Relaxed structures: In4Se3S

One point defect at a time was put into In4Se3S: Se-on-S antisite; In-on-S antisite. The perfect cell has 32 atoms. Its lattice was held, and the atoms relaxed.

A neutral Se-on-S antisite in In4Se3S (P3m1), 32-atom cell, relaxed in r2SCAN+D3(BJ) (VASP):
{"group": "P3m1", "cell": {"a": 7.968, "c": 16.794}, "sites": [["In", "1a", 0, 0, 0.6654], ["In", "1a", 0, 0, 0.831], ["In", "1b", "1/3", "2/3", 0.1714], ["In", "1b", "1/3", "2/3", 0.3376], ["In", "3d", 0.0004, 0.5002, 0.831], ["In", "3d", 0.0007, 0.5003, 0.6654], ["In", "3d", 0.3344, 0.1672, 0.1706], ["In", "3d", 0.3374, 0.1687, 0.3365], ["S", "3d", 0.5001, 0.0003, 0.4029], ["Se", "1a", 0, 0, 0.095], ["Se", "1a", 0, 0, 0.4114], ["Se", "1b", "1/3", "2/3", 0.5884], ["Se", "1b", "1/3", "2/3", 0.9078], ["Se", "3d", 0.0007, 0.5004, 0.0942], ["Se", "3d", 0.3334, 0.1667, 0.9075], ["Se", "3d", 0.3338, 0.1669, 0.5892]]}

A neutral In-on-S antisite in In4Se3S (P3m1), 32-atom cell, spin-polarized, relaxed in r2SCAN+D3(BJ) (VASP):
{"group": "P3m1", "cell": {"a": 7.968, "c": 16.794}, "sites": [["In", "1a", 0, 0, 0.4456], ["In", "1a", 0, 0, 0.6697], ["In", "1a", 0, 0, 0.8346], ["In", "1b", "1/3", "2/3", 0.1708], ["In", "1b", "1/3", "2/3", 0.3372], ["In", "3d", 0.0008, 0.5004, 0.8291], ["In", "3d", 0.0011, 0.5005, 0.6626], ["In", "3d", 0.3334, 0.1667, 0.3365], ["In", "3d", 0.3393, 0.1697, 0.1694], ["S", "3d", 0.5001, 0.0002, 0.4027], ["Se", "1a", 0, 0, 0.0965], ["Se", "1b", "1/3", "2/3", 0.5856], ["Se", "1b", "1/3", "2/3", 0.9059], ["Se", "3d", 0.0037, 0.5019, 0.0914], ["Se", "3d", 0.3268, 0.1634, 0.5865], ["Se", "3d", 0.3366, 0.1683, 0.9067]]}

A neutral In-on-S antisite in In4Se3S (P3m1), 32-atom cell, spin-polarized, relaxed in PBE+D3(BJ) (VASP):
{"group": "P3m1", "cell": {"a": 7.989, "c": 16.62}, "sites": [["In", "1a", 0, 0, 0.4501], ["In", "1a", 0, 0, 0.6712], ["In", "1a", 0, 0, 0.838], ["In", "1b", "1/3", "2/3", 0.1698], ["In", "1b", "1/3", "2/3", 0.3383], ["In", "3d", 0.0018, 0.5009, 0.6619], ["In", "3d", 0.0021, 0.501, 0.8307], ["In", "3d", 0.3312, 0.1656, 0.3366], ["In", "3d", 0.3394, 0.1697, 0.1671], ["S", "3d", 0.5004, 0.0008, 0.4044], ["Se", "1a", 0, 0, 0.0919], ["Se", "1b", "1/3", "2/3", 0.5824], ["Se", "1b", "1/3", "2/3", 0.9107], ["Se", "3d", 0.005, 0.5025, 0.0872], ["Se", "3d", 0.3253, 0.1627, 0.584], ["Se", "3d", 0.338, 0.169, 0.9106]]}
